Relaxed structures: Sc3HfAl8

One point defect at a time was put into Sc3HfAl8: Al vacancy (site 2 of 4); Sc vacancy (next to 12 Al, 1 Hf and 3 Sc). The perfect cell has 36 atoms. Its lattice was held, and the atoms relaxed.

A neutral Al vacancy (site 2 of 4) in Sc3HfAl8 (Cm), 36-atom cell, relaxed in r2SCAN:
35
Lattice="-7.974 4.6038 0 -7.974 -4.6038 0 2.658 1.5346 8.687" pbc="T T T"
Al -13.26 1.482 0.539
Al -7.973 1.535 0.538
Al -2.688 1.587 0.539
Hf -7.97 -1.536 1.075
Hf -2.657 -1.531 1.075
Hf -5.322 3.066 1.093
Al -5.311 -1.539 2.675
Al -14.616 0.764 2.685
Al -6.645 0.764 2.684
Al -3.989 0.771 2.685
Al -1.33 0.774 2.675
Al -7.977 3.07 2.684
Al -10.633 -1.509 2.773
Al -11.94 0.754 2.773
Al -9.321 0.757 2.764
Sc -7.934 -1.558 4.313
Sc -2.658 -1.488 4.313
Sc -5.355 3.047 4.324
Al -5.313 -0.007 4.882
Al -0.005 0.007 4.882
Sc -5.353 -3.048 5.44
Sc -2.658 1.492 5.44
Sc -7.94 1.554 5.435
Al -9.327 -0.752 6.992
Al -10.63 1.506 6.992
Al -3.965 3.849 6.996
Al -6.643 -0.766 7.076
Al -3.987 -0.768 7.085
Al -1.327 -0.766 7.076
Al -5.319 1.53 7.076
Al -0.001 1.535 7.085
Al -6.65 3.836 7.076
Sc -13.287 1.533 8.68
Sc -7.973 1.535 8.685
Sc -2.658 1.538 8.68

A neutral Al vacancy (site 2 of 4) in Sc3HfAl8 (Cm), 36-atom cell, relaxed in PBEsol:
35
Lattice="-7.9438 4.5864 0 -7.9438 -4.5864 0 2.6479 1.5288 8.6544" pbc="T T T"
Al -13.202 1.463 0.537
Al -7.942 1.53 0.536
Al -2.686 1.595 0.537
Hf -7.941 -1.529 1.073
Hf -2.647 -1.526 1.073
Hf -5.301 3.054 1.089
Al -5.29 -1.534 2.662
Al -14.56 0.76 2.675
Al -6.621 0.761 2.676
Al -3.974 0.769 2.675
Al -1.326 0.772 2.662
Al -7.948 3.058 2.676
Al -10.593 -1.503 2.788
Al -11.894 0.751 2.788
Al -9.286 0.754 2.771
Sc -7.901 -1.554 4.297
Sc -2.648 -1.479 4.297
Sc -5.338 3.034 4.308
Al -5.291 -0.009 4.864
Al -0.006 0.009 4.864
Sc -5.335 -3.035 5.42
Sc -7.907 1.55 5.414
Sc -2.648 1.483 5.42
Al -9.292 -0.749 6.939
Al -10.59 1.5 6.939
Al -6.619 -0.762 7.049
Al -5.298 1.525 7.048
Al -9.265 3.822 7.049
Al -6.624 3.822 7.048
Al -3.95 3.834 6.95
Al -3.972 -0.767 7.062
Al -0.002 1.53 7.062
Sc -13.236 1.526 8.647
Sc -2.648 1.533 8.647
Sc -7.942 1.53 8.653

A neutral Sc vacancy (next to 12 Al, 1 Hf and 3 Sc) in Sc3HfAl8 (Cm), 36-atom cell, relaxed in r2SCAN:
35
Lattice="-7.974 4.6038 0 -7.974 -4.6038 0 2.658 1.5346 8.687" pbc="T T T"
Sc -7.993 -4.575 0.009
Sc -10.616 -0.031 0.009
Sc -5.317 0 0.005
Al -5.317 -3.068 0.534
Al -7.974 1.533 0.534
Al -2.659 1.534 0.558
Hf -10.63 3.066 1.07
Hf -5.318 3.073 1.07
Hf -7.971 -1.533 1.17
Al -10.668 -1.517 2.676
Al -5.282 -1.517 2.668
Al -14.618 0.731 2.669
Al -1.332 0.728 2.676
Al -11.98 0.778 2.688
Al -9.334 0.786 2.669
Al -6.613 0.788 2.668
Al -3.971 0.777 2.692
Al -7.974 3.047 2.688
Sc -10.633 3.067 4.324
Sc -5.318 3.069 4.324
Al -10.686 0.032 4.882
Al -5.265 0.03 4.882
Al -7.973 4.541 4.882
Sc -5.429 -2.997 5.388
Sc -7.968 1.4 5.388
Sc -2.549 1.598 5.396
Al -9.317 -0.756 7.108
Al -6.622 -0.754 7.125
Al -3.987 -0.76 7.076
Al -10.638 1.534 7.068
Al -5.31 1.531 7.076
Al 0.003 1.516 7.108
Al -9.301 3.835 7.068
Al -6.649 3.831 7.068
Al -3.987 3.839 7.068

A neutral Sc vacancy (next to 12 Al, 1 Hf and 3 Sc) in Sc3HfAl8 (Cm), 36-atom cell, relaxed in PBEsol:
35
Lattice="-7.9438 4.5864 0 -7.9438 -4.5864 0 2.6479 1.5288 8.6544" pbc="T T T"
Sc -7.963 -4.557 0.01
Sc -10.576 -0.031 0.01
Sc -5.295 0 0.006
Al -5.298 -3.056 0.532
Al -7.944 1.527 0.532
Al -2.648 1.528 0.555
Hf -10.59 3.055 1.067
Hf -5.297 3.061 1.067
Hf -7.942 -1.528 1.159
Al -10.624 -1.513 2.669
Al -5.265 -1.512 2.661
Al -14.563 0.731 2.661
Al -1.326 0.728 2.669
Al -11.934 0.774 2.679
Al -9.296 0.781 2.661
Al -6.59 0.783 2.661
Al -3.957 0.773 2.684
Al -7.944 3.037 2.679
Sc -2.649 -1.53 4.307
Sc -5.298 3.057 4.307
Al -10.644 0.031 4.864
Al -5.247 0.028 4.865
Al -7.943 4.526 4.864
Sc -5.408 -2.986 5.368
Sc -7.938 1.396 5.368
Sc -2.54 1.591 5.376
Al -3.971 -0.758 7.047
Al -10.599 1.529 7.04
Al -5.29 1.526 7.047
Al -9.266 3.82 7.04
Al -6.623 3.816 7.04
Al -3.972 3.824 7.04
Al -9.281 -0.753 7.078
Al -6.598 -0.752 7.094
Al 0.004 1.512 7.078
